Orthorhombic Mg2PN3 from first principles

This crystal was modelled from Ca2PN3 (Cmce) by replacing Ca by Mg.

r2SCAN: meta-GGA DFT (VASP), gave the structure
HSE06: hybrid DFT (VASP), at the r2SCAN geometry
PBEsol: plane-wave DFT (VASP), relaxed for itself

Computing times, on virtual CPUs of a shared Intel Xeon server
Method | k-points | One run
r2SCAN (VASP) | 5×5×2 | 4.4 min on 6 CPUs
PBEsol (VASP) | 5×5×2 | 3.8 min on 1 CPU
HSE06 (VASP) | 3×3×1 | 3.3 min on 6 CPUs
DD-PBE0 (VASP) | 3×3×1 | 2.6 min on 6 CPUs
One run is the wall time to compute the 24-atom cell from scratch, at fixed geometry with those k-points, plus any analysis of its bands, orbitals and charges, which differs between methods. One run of DD-PBE0 (VASP) leaves out the run for its permittivity.

A machine-learned potential finds that this structure, once disturbed, distorts and gains at least 118 meV per atom. The formation energy's elemental references include orthorhombic P. Optical values are for the mean permittivity over polarisations, from direct transitions, broadened by 0.1 eV or more, and lack excitons, local fields and phonons. They have a k-mesh of their own (8×8×4), which can leave them a few per cent off. For HSE06 they come from the transitions of r2SCAN, all moved by the difference between the direct gaps, which can jump by a few tenths of an eV where that gap changes its k-point or its bands. The onset of absorption is not the band gap. In tests on known crystals, it was typically 23% too low in PBEsol and 8% too low in r2SCAN, but 9% too high with the hybrid HSE06. In tests on transparent crystals, the index at 589 nm was typically 11% too high in PBEsol and 6% too high in r2SCAN, and 3 or 4% off with the hybrid HSE06.

data_Mg2PN3
_symmetry_space_group_name_H-M 'Cmce'
_symmetry_Int_Tables_number 64
_cell_length_a 5.063
_cell_length_b 9.544
_cell_length_c 10.001
_cell_angle_alpha 90
_cell_angle_beta 90
_cell_angle_gamma 90
loop_
_atom_site_label
_atom_site_fract_x
_atom_site_fract_y
_atom_site_fract_z
N1 0.25 0.1982 0.25
N2 0 0.4232 0.1438
N3 0 0.159 0.029
P1 0 0.2554 0.1605
Mg1 0 0.4628 0.3588
Mg2 0 0.1333 0.4236

P has 4 N at 1.60 to 1.64 Å.

Property | r2SCAN | HSE06 | PBEsol
Band gap (eV) | 3.93 | 4.58 | 3.15
Formation energy (eV/atom) | −1.005 | n/a | −0.916
Volume per atom (Å³) | 10.07 | n/a | 10.13
Onset of strong absorption (10 per μm), in eV | 5.79 | 6.38 | 4.98
Reflectance at 589 nm (%) | 12.9 | 12.0 | 15.4
Refractive index at 589 nm | 2.12 | 2.06 | 2.29

In r2SCAN the gap is nearly direct; the valence edge is mainly N p; the conduction edge is mainly N s and Mg s.

A sample of this composition has been made, with a cell that fits Cmc21 (Mallmann, 2020).